Relaxed structures: InAlSb2

One point defect at a time was put into InAlSb2: Al vacancy; In vacancy. The perfect cell has 32 atoms. Its lattice was held, and the atoms relaxed.

InAlSb2 (P-4m2), relaxed in LDA (VASP):
{"group": "P-4m2", "cell": {"a": 4.451, "c": 6.279}, "sites": [["Al", "1a", 0, 0, 0], ["In", "1c", 0.5, 0.5, 0.5], ["Sb", "2g", 0, 0.5, 0.2345]]}

A neutral Al vacancy in InAlSb2 (P-4m2), 32-atom cell, relaxed in LDA (VASP):
{"group": "I-42m", "cell": {"a": 12.589, "c": 12.559}, "sites": [["Al", "2b", 0, 0, 0.5], ["Al", "4c", 0, 0.5, 0], ["Al", "8i", 0.2489, 0.2489, 0.9954], ["In", "16j", 0.0054, 0.2437, 0.7601], ["Sb", "8i", 0.1115, 0.1115, 0.9077], ["Sb", "8i", 0.124, 0.124, 0.3775], ["Sb", "16j", 0.1245, 0.3716, 0.6191]]}

A neutral In vacancy in InAlSb2 (P-4m2), 32-atom cell, relaxed in LDA (VASP):
{"group": "I-42m", "cell": {"a": 12.589, "c": 12.559}, "sites": [["Al", "16j", 0.0022, 0.2443, 0.2488], ["In", "2a", 0, 0, 0], ["In", "4c", 0, 0.5, 0], ["In", "8i", 0.2348, 0.2348, 0.498], ["Sb", "8i", 0.0993, 0.0993, 0.3741], ["Sb", "8i", 0.1318, 0.1318, 0.8735], ["Sb", "16j", 0.1238, 0.3715, 0.6342]]}
